Crystal record: RbAu2PS4 (I222)

RbAu2PS4 was modelled from RbAu2PSe4 (I222) by replacing Se by S.

We optimised the atoms and lattice with plane-wave HSE06 in our DFT code, keeping the symmetry. For comparison we relaxed it with r2SCAN (our DFT code), the hybrid HISS+SOC (our DFT code) and the machine-learned potential MACE-MPA-0.

Computing times, on virtual CPUs of a shared AMD EPYC server
Method | k-points | One run
HSE06 (our DFT code) | 5×5×5 | 58 s on 4 CPUs
r2SCAN (our DFT code) | 5×5×5 | 65 s on 1 CPU
r2SCAN+rVV10 (VASP) | 5×5×5 | not given
r2SCAN-L (VASP) | 5×5×5 | not given
HISS+SOC (our DFT code) | 3×3×3 | 4.5 min on 2 CPUs
HSE06+BSE (VASP) | 6×6×6 | not given
MACE-MPA-0 | n/a | under 1 s on 1 CPU
One run is the wall time to compute the 8-atom cell from scratch, at fixed geometry with those k-points, plus any analysis of its bands, orbitals and charges, which differs between methods. Semilocal runs correct the energies, forces and stresses of HISS+SOC (our DFT code) for a coarse k-mesh, and a single run's time leaves them out. The time of a method with +BSE in its name includes its semilocal bands and screening, but not the run whose gap it borrows.

The formation energy's elemental references include orthorhombic P and the S8 molecule. HISS is a doubly range-separated hybrid on PBE, with exact exchange only at middle range.

Property | Method and value
Band gap (eV) | HSE06 gives 2.77, r2SCAN gives 1.99, HISS+SOC gives 3.00
Formation energy (eV/atom) | HSE06 gives −0.522, r2SCAN gives −0.557, MACE-MPA-0 gives −0.457
Volume per atom (Å³) | HSE06 gives 27.69, r2SCAN gives 26.45, HISS+SOC gives 26.87, MACE-MPA-0 gives 28.11
Bulk modulus (GPa) | HISS+SOC gives 17
Harmonic-mean electron mass (m_e) | HISS+SOC gives 0.539
Harmonic-mean hole mass (m_e) | r2SCAN gives 0.70, HISS+SOC gives 0.69
Shear modulus (GPa) | HISS+SOC gives 7
Debye temperature from elasticity (K) | HISS+SOC gives 135

In HSE06 the gap is indirect. Excitons were added by the Bethe-Salpeter equation (HSE06+BSE, in VASP), on r2SCAN bands moved rigidly to the gap of HSE06. In tests, such excitons' binding energies lay 10 to 90% above those of published calculations. The ions are held still. In a polar crystal their screening weakens the real binding, at times severalfold if it is well under 1 eV. In HSE06+BSE, the lowest direct exciton's binding energy is 0.45 eV. The binding energy counts from the smallest direct gap, and that exciton is dark or weak.

At 0 K, HSE06 finds no imaginary vibration at the zone centre, though PBEsol in our DFT code finds a vibration that is very soft or unstable.

Orthorhombic, I222 (No. 23), with a = 6.122 Å, b = 8.279 Å, c = 8.742 Å
P 2c (0, 0, 1/2)
S 8k (0.182, 0.151, 0.361)
Rb 2a (0, 0, 0)
Au 4j (0, 1/2, 0.167)

P has 4 S at 2.07 Å.